Relaxed structures: MgZnGeO4

In MgZnGeO4, one Zn atom in 4 was replaced by Cu or Au. All runs used one cell of 28 atoms, in which the atoms and the lattice relaxed.

MgZnGeO4 (Imma), relaxed in r2SCAN (VASP):
{"group": "Imma", "cell": {"a": 5.837, "b": 5.899, "c": 8.291}, "sites": [["Ge", "4e", 0, 0.25, 0.8755], ["Mg", "4b", 0, 0, 0.5], ["O", "8h", 0, 0.0044, 0.7494], ["O", "8i", 0.2486, 0.25, 0.5022], ["Zn", "4c", 0.25, 0.25, 0.25]]}

Cu substituting for Zn in MgZnGeO4 (Imma), 1 in 4, spin-polarized, relaxed in r2SCAN (VASP):
{"group": "P2/m", "cell": {"a": 5.845, "b": 5.948, "c": 8.198, "beta": 90.07}, "sites": [["Cu", "1b", 0, 0.5, 0], ["Ge", "2m", 0.252, 0, 0.8738], ["Ge", "2n", 0.2511, 0.5, 0.6278], ["Mg", "4o", 0.2488, 0.2494, 0.2481], ["O", "2m", 0.0015, 0, 0.2485], ["O", "2m", 0.4967, 0, 0.2509], ["O", "2n", 0.0008, 0.5, 0.757], ["O", "2n", 0.4952, 0.5, 0.2523], ["O", "4o", 0.2474, 0.257, 0.5004], ["O", "4o", 0.2534, 0.2433, 0.9992], ["Zn", "1c", 0, 0, 0.5], ["Zn", "1e", 0.5, 0.5, 0], ["Zn", "1g", 0.5, 0, 0.5]]}

Cu substituting for Zn in MgZnGeO4 (Imma), 1 in 4, spin-polarized, relaxed in PBE (Quantum ESPRESSO):
{"group": "P2/m", "cell": {"a": 5.899, "b": 5.989, "c": 8.375, "beta": 90.28}, "sites": [["Cu", "1b", 0, 0.5, 0], ["Ge", "2m", 0.2508, 0, 0.8733], ["Ge", "2n", 0.2515, 0.5, 0.6261], ["Mg", "4o", 0.248, 0.2504, 0.2488], ["O", "2m", 0.0016, 0, 0.2488], ["O", "2m", 0.4975, 0, 0.2486], ["O", "2n", 0.001, 0.5, 0.75], ["O", "2n", 0.4964, 0.5, 0.2516], ["O", "4o", 0.2495, 0.2446, 0.9995], ["O", "4o", 0.2497, 0.2558, 0.4994], ["Zn", "1c", 0, 0, 0.5], ["Zn", "1e", 0.5, 0.5, 0], ["Zn", "1g", 0.5, 0, 0.5]]}

Au substituting for Zn in MgZnGeO4 (Imma), 1 in 4, relaxed in r2SCAN (VASP):
{"group": "P2/m", "cell": {"a": 5.832, "b": 5.924, "c": 8.547, "beta": 91.23}, "sites": [["Au", "1b", 0, 0.5, 0], ["Ge", "2m", 0.2571, 0, 0.8683], ["Ge", "2n", 0.2533, 0.5, 0.6146], ["Mg", "4o", 0.2477, 0.2518, 0.2543], ["O", "2m", 0.0006, 0, 0.7523], ["O", "2m", 0.4958, 0, 0.2489], ["O", "2n", 0.0057, 0.5, 0.2866], ["O", "2n", 0.4992, 0.5, 0.7474], ["O", "4o", 0.2566, 0.2485, 0.4974], ["O", "4o", 0.2601, 0.2366, 0.001], ["Zn", "1c", 0, 0, 0.5], ["Zn", "1e", 0.5, 0.5, 0], ["Zn", "1g", 0.5, 0, 0.5]]}

Au substituting for Zn in MgZnGeO4 (Imma), 1 in 4, relaxed in PBE (Quantum ESPRESSO):
{"group": "P2/m", "cell": {"a": 5.899, "b": 5.994, "c": 8.676, "beta": 91.33}, "sites": [["Au", "1b", 0, 0.5, 0], ["Ge", "2m", 0.2572, 0, 0.8677], ["Ge", "2n", 0.2538, 0.5, 0.615], ["Mg", "4o", 0.247, 0.2522, 0.2546], ["O", "2m", 0.0007, 0, 0.7524], ["O", "2m", 0.4956, 0, 0.2484], ["O", "2n", 0.0039, 0.5, 0.2859], ["O", "2n", 0.4997, 0.5, 0.2535], ["O", "4o", 0.2565, 0.2487, 0.4973], ["O", "4o", 0.2598, 0.2369, 0.0003], ["Zn", "1c", 0, 0, 0.5], ["Zn", "1e", 0.5, 0.5, 0], ["Zn", "1g", 0.5, 0, 0.5]]}
